Relaxed structures: CoNi4Si10

One point defect at a time was put into CoNi4Si10: Ni vacancy (site 1 of 2); Co-on-Ni antisite (site 2 of 2). The perfect cell has 30 atoms. Its lattice was held, and the atoms relaxed.

A neutral Ni vacancy (site 1 of 2) in CoNi4Si10 (Immm), 30-atom cell, relaxed in PBEsol:
29
Lattice="3.7969 5.3521 0 3.7969 -5.3521 0 1.8985 2.676 -9.4798" pbc="T T T"
Si 3.802 1.32 -7.636
Si 7.589 1.319 -7.6
Ni 1.898 2.676 -7.604
Ni 5.695 2.676 -7.568
Si 3.802 4.033 -7.6
Si 7.589 4.032 -7.636
Si 5.691 -1.343 -5.7
Ni 3.797 0 -5.716
Si 1.902 1.343 -5.7
Si 5.691 1.343 -5.688
Si 5.699 4.009 -5.688
Ni 3.797 5.352 -5.615
Si 3.796 -1.346 -3.798
Si 3.798 1.346 -3.798
Ni 1.898 2.676 -3.781
Ni 5.695 2.676 -3.777
Si 7.594 1.292 -3.647
Si 3.797 4.06 -3.647
Si 1.823 -1.269 -1.879
Si 5.771 -1.274 -1.868
Ni 3.797 0 -1.921
Si 1.823 1.274 -1.868
Si 5.771 1.269 -1.879
Si 3.795 -4.039 -0.071
Si 3.799 4.039 -0.071
Si 3.796 -1.354 -0.016
Si 3.798 1.354 -0.016
Co 1.898 2.676 -0.017
Co 5.695 2.676 -0.048

A neutral Co-on-Ni antisite (site 2 of 2) in CoNi4Si10 (Immm), 30-atom cell, relaxed in PBEsol:
30
Lattice="3.7969 5.3521 0 3.7969 -5.3521 0 1.8985 2.676 -9.4798" pbc="T T T"
Co 3.797 0 -9.464
Si 3.802 1.332 -7.603
Si 7.589 1.331 -7.611
Ni 1.898 2.676 -7.566
Ni 5.695 2.676 -7.586
Si 3.802 4.021 -7.611
Si 7.588 4.02 -7.603
Si 5.695 -1.327 -5.685
Ni 3.797 0 -5.682
Si 1.899 1.327 -5.685
Si 5.694 1.349 -5.682
Si 5.696 4.003 -5.682
Ni 3.797 5.352 -5.687
Si 3.777 -1.35 -3.782
Si 7.574 1.35 -3.782
Si 3.817 1.35 -3.782
Ni 1.898 2.676 -3.801
Co 5.695 2.676 -3.804
Si 3.817 4.002 -3.782
Si 1.899 -1.365 -1.885
Si 5.695 -1.341 -1.879
Ni 3.797 0 -1.904
Si 1.898 1.341 -1.879
Si 5.695 1.365 -1.885
Ni 3.797 5.352 -1.9
Si 3.792 -3.995 -0.001
Si 3.792 -1.358 -0.009
Si 3.802 1.358 -0.009
Co 1.898 2.676 -0.005
Si 3.802 3.995 -0.001
